Al2B2N3P (Pmm2)

The starting structure is that of BN (P-6m2), with 1/4 of the N replaced by P and 1/2 of the B replaced by Al in one ordered arrangement.

We optimised the atoms and lattice with plane-wave rev-vdW-DF2 in Quantum ESPRESSO, keeping the symmetry. We then ran G0W0@PBEsol (VASP) and r2SCAN (GPAW) on the result.

Computing times, on virtual CPUs of a shared server
Method | k-points | One run
rev-vdW-DF2 (Quantum ESPRESSO) | 9×4×5 | not given
r2SCAN (GPAW) | 9×4×5 | 6.5 min on 2 CPUs
HSE06@PBE (GPAW) | 5×3×3 | 1.7 min on 2 CPUs
G0W0@PBEsol (VASP) | 4×2×3 | not given
One run is the wall time to compute the 8-atom cell from scratch, at fixed geometry with those k-points, plus any analysis of its bands, orbitals and charges, which differs between methods.

A machine-learned potential finds that this structure, once disturbed, distorts and gains at least 91 meV per atom. The G0W0@PBEsol k-mesh misses a band edge, which was reached by a step of 0.20 eV along the rev-vdW-DF2 bands. The formation energy's elemental references include orthorhombic P. In rev-vdW-DF2, the conduction edge lies off the points of symmetry and was only roughly located, which at times puts the electron mass 10% or more off.

Property | Method and value
Band gap (eV) | rev-vdW-DF2 gives 1.17, G0W0@PBEsol gives 2.05, r2SCAN gives 1.49
Formation energy (eV/atom) | rev-vdW-DF2 gives −0.568
Volume per atom (Å³) | rev-vdW-DF2 gives 12.89
Harmonic-mean electron mass (m_e) | rev-vdW-DF2 gives 0.474

In rev-vdW-DF2 the gap is indirect; the valence edge is mainly N p and P p; the conduction edge is mainly B p. Local-orbital LDA in the program SIESTA disagrees on the formation energy, giving −0.804 eV/atom.

{"space_group": "Pmm2 (No. 25)", "abc_angstrom": [3.004, 6.521, 5.262], "angles": [90, 90, 90], "sites": [["B", "1b", 0, 0.5, 0.4613], ["B", "1d", 0.5, 0.5, 0.0437], ["N", "1a", 0, 0, 0.8301], ["N", "1c", 0.5, 0, 0.3292], ["N", "1b", 0, 0.5, 0.1762], ["Al", "1a", 0, 0, 0.1609], ["Al", "1c", 0.5, 0, 0.6617], ["P", "1d", 0.5, 0.5, 0.6702]]}